Trigonal PtTiTe3S from first principles

PtTiTe3S was built from PtPdTe3S (P3m1; itself made from PdTe2 by substitution) by replacing Pd by Ti.

rVV10: plane-wave DFT (our DFT code), gave the structure
HSE06+D3(BJ): hybrid DFT (our DFT code), relaxed for itself
r2SCAN+SOC: meta-GGA DFT (VASP), at the rVV10 geometry

Computing times, on virtual CPUs of a shared AMD EPYC server
Method | k-points | One run
rVV10 (our DFT code) | 10×10×4 | 1.7 min on 1 CPU
r2SCAN+SOC (VASP) | 10×10×4 | not given
r2SCAN+D3(BJ) (our DFT code) | 10×10×4 | 81 s on 1 CPU
v2-sregTM (VASP) | 10×10×4 | not given
HSE06+D3(BJ) (our DFT code) | 8×8×3 | 76 s on 6 CPUs
PBEsol+DMFT (w2dynamics) | 10×10×4 | not given
One run is the wall time to compute the 6-atom cell from scratch, at fixed geometry with those k-points, plus any analysis of its bands, orbitals and charges, which differs between methods. DMFT's k-points and times are for primitive cells, which can have fewer atoms, and one run covers its bands and all the iterations of its loop.

The formation energy's elemental references include the S8 molecule. HSE06+D3(BJ) (our DFT code): In tests on layered crystals, this functional made a layer's own lattice about 1% too small, and put the layers about 3% too close. HSE06+D3(BJ) tends to make a metal's bands too wide and its moments too large, so a GGA is often nearer to measurement. The density of states is a broadened average over interpolated bands, and can be 20% or more from the value at the Fermi level itself. The spins were started parallel, and another order may lie lower. The geometry comes from the rVV10 functional, which tends to make lattice constants too large, by up to about 3%.

data_PtTiTe3S
_symmetry_space_group_name_H-M 'P3m1'
_symmetry_Int_Tables_number 156
_cell_length_a 3.915
_cell_length_b 3.915
_cell_length_c 11.718
_cell_angle_alpha 90
_cell_angle_beta 90
_cell_angle_gamma 120
loop_
_atom_site_label
_atom_site_fract_x
_atom_site_fract_y
_atom_site_fract_z
S1 0.6667 0.3333 0.3833
Ti1 0 0 0.4761
Te1 0.3333 0.6667 0.132
Te2 0.3333 0.6667 0.6282
Te3 0.6667 0.3333 0.8771
Pt1 0 0 0.0033

Property | rVV10 | HSE06+D3(BJ) | r2SCAN+SOC
Formation energy (eV/atom) | −0.632 | −0.765 | n/a
Spin moment per atom (μB) | 0.04 | 0.04 | 0.03
Volume per atom (Å³) | 25.92 | 22.96 | n/a
Bulk modulus (GPa) | 40 | n/a | n/a
Density of states at E_F (states/eV per atom) | 0.67 | 0.31 | 0.56
Shear modulus (GPa) | 19 | n/a | n/a

It has no band gap in rVV10, and the states at the Fermi level are mainly Ti d and Te p. It has none in HSE06+D3(BJ) either. Dynamical mean-field theory (PBEsol+DMFT in w2dynamics; U = 3.7 eV and J = 0.57 eV on Ti d; a static U of 3 eV on S p and 2 eV on Te p) describes the paramagnet at 600 K. Such results depend on U and J, and some true Mott insulators stay metals. The paramagnet is a Fermi liquid. It has a mass enhancement of 1.3 and no large unscreened d moment.

At 0 K, rVV10 finds no imaginary vibration at the zone centre.